Trigonal Mo4SeS from first principles

Mo4SeS was modelled from Bi4SeS (P3m1; itself made from Bi2Se by substitution) by replacing Bi by Mo.

How was it computed?
VASP relaxed the cell in rev-vdW-DF2, with PBE PAW potentials (S, Se, Mo_sv), a 450 eV cutoff, Gaussian smearing of 0.1 eV.

Computing times, on virtual CPUs of a shared server
Method | k-points | One run
rev-vdW-DF2 (VASP) | 9×9×2 | 2.9 min on 8 CPUs
r2SCAN+rVV10 (VASP) | 9×9×2 | 25 min on 4 CPUs
One run is the wall time to compute the 12-atom cell from scratch, at fixed geometry with those k-points, plus any analysis of its bands, orbitals and charges, which differs between methods.

The cell's proportions changed by 32% as it relaxed. A machine-learned potential finds that this structure, once disturbed, distorts and gains at least 110 meV per atom. The density of states is a broadened average over interpolated bands, and can be 20% or more from the value at the Fermi level itself. The formation energy's elemental references include the S8 molecule.

Where are the atoms?
The crystal is trigonal (P3m1). Its primitive cell in fractional coordinates:
a, b, c = 3.085, 3.085, 23.496 Å; α, β, γ = 90°, 90°, 120°
S 0.3333 0.6667 0.7881
S 0 0 0.6407
Se 0.6667 0.3333 0.209
Se 0 0 0.3694
Mo 0.3333 0.6667 0.5444
Mo 0.6667 0.3333 0.4722
Mo 0.3333 0.6667 0.2915
Mo 0.6667 0.3333 0.7107
Mo 0.3333 0.6667 0.0371
Mo 0.6667 0.3333 0.9512
Mo 0 0 0.1175
Mo 0 0 0.8682

What does the calculation predict?
Formation energy (eV/atom): rev-vdW-DF2 gives 0.073
Volume per atom (Å³): rev-vdW-DF2 gives 16.14
Density of states within 0.4 eV of E_F (states/eV per atom): rev-vdW-DF2 gives 0.83

It has no band gap in rev-vdW-DF2, and the states at the Fermi level are mainly Mo d.

What is known of its stability?
In rev-vdW-DF2 it is unstable against its elements.